Relaxed structures: Ga2PAs

Films of Ga2PAs with (11-20) faces were cut to different thicknesses. Each has the bulk's composition, and bare surfaces. Indices refer to the conventional cell of the ordered crystal (R3m). On the cubic axes of the simpler crystal in which P and As aren't told apart, (11-20) is of the type {110}. The in-plane lattice was held at the bulk's, and all atoms relaxed.

The (11-20) surface of Ga2PAs (R3m), 4.0 Å film, relaxed in PBE (VASP):
8
Lattice="6.8908 -0.0002 0 -2.2951 6.4948 0 0 0 14.9882" pbc="T T F"
As -0.979 5.563 6.185
P 3.622 2.312 6.369
Ga 3.292 0.136 7.203
Ga 5.553 3.355 7.217
Ga 6.7 0.107 7.771
Ga 2.144 3.383 7.785
P 2.474 5.559 8.619
As 0.169 2.316 8.803

The (11-20) surface of Ga2PAs (R3m), 6.0 Å film, relaxed in PBE (VASP):
12
Lattice="6.8908 -0.0002 0 -2.2951 6.4948 0 0 0 16.9765" pbc="T T F"
As -1.169 5.715 6.206
P 3.44 2.425 6.344
Ga 5.54 3.351 6.83
Ga 3.31 0.134 6.887
As 0.166 2.322 8.488
Ga 2.537 3.136 8.488
P 2.46 5.567 8.488
Ga -2.127 6.319 8.488
Ga 3.31 0.134 10.09
Ga 5.54 3.351 10.146
P 3.44 2.425 10.632
As -1.169 5.715 10.77

The (11-20) surface of Ga2PAs (R3m), 8.0 Å film, relaxed in PBE (VASP):
16
Lattice="6.8908 -0.0002 0 -2.2951 6.4948 0 0 0 18.9647" pbc="T T F"
As -1.163 5.712 6.15
P 3.436 2.428 6.369
Ga 5.505 3.395 6.927
Ga 3.254 0.156 6.985
Ga -2.221 6.384 8.319
Ga 2.459 3.19 8.413
P 2.41 5.603 8.525
As 0.11 2.359 8.553
P 3.558 2.356 10.44
As -1.038 5.606 10.412
Ga -1.074 3.137 10.646
Ga 1.312 6.437 10.552
Ga 6.652 0.148 12.038
Ga 2.106 3.403 11.979
P 2.288 5.675 12.596
As -0.016 2.464 12.814
